Hexagonal YIn2Ga6 from first principles

YIn2Ga6 was derived from ScAl2B6 (P6/mmm) by replacing B by Ga, then replacing Sc by Y, then replacing Al by In.

How was it computed?
PBEsol: plane-wave DFT (GPAW), gave the structure
PET-OMat-S: machine-learned potential, relaxed for itself

Computing times, on virtual CPUs of a shared Intel Xeon server
Method | k-points | One run
PBEsol (GPAW) | 5×5×11 | 3.8 min on 2 CPUs
TM (VASP) | 5×5×11 | not given
PET-OMat-S | n/a | under 1 s on 1 CPU
One run is the wall time to compute the 9-atom cell from scratch, at fixed geometry with those k-points, plus any analysis of its bands, orbitals and charges, which differs between methods.

A machine-learned potential finds that this structure, once disturbed, distorts and gains at least 48 meV per atom. Relaxed with PBEsol (VASP) in place of PBEsol (GPAW), this cell has proportions that differ by 4%, so its geometry is uncertain. The density of states is a broadened average over interpolated bands, and can be 20% or more from the value at the Fermi level itself.

What does the calculation predict?
Property | Method and value
Formation energy (eV/atom) | PBEsol gives −0.157, PET-OMat-S gives −0.124
Volume per atom (Å³) | PBEsol gives 20.09, PET-OMat-S gives 21.42
Bulk modulus (GPa) | PET-OMat-S gives 48
Density of states at E_F (states/eV per atom) | PBEsol gives 0.40

It has no band gap in PBEsol. r2SCAN in the program VASP has no result, as it relaxes the crystal to another structure.

What is known of its stability?
At 0 K, PET-OMat-S finds it unstable, with imaginary vibration in a supercell of 36 atoms (down to 65i cm⁻¹).

Where are the atoms?
The crystal is hexagonal (P6/mmm). Its primitive cell in POSCAR format:
YIn2Ga6
1.0
8.0016 0 0
-4.0008 6.9296 0
0 0 3.2616
Ga In Y
6 2 1
Direct
0.3371 0 0.5
0.6629 0 0.5
0.3371 0.3371 0.5
0.6629 0.6629 0.5
0 0.3371 0.5
0 0.6629 0.5
0.3333 0.6667 0
0.6667 0.3333 0
0 0 0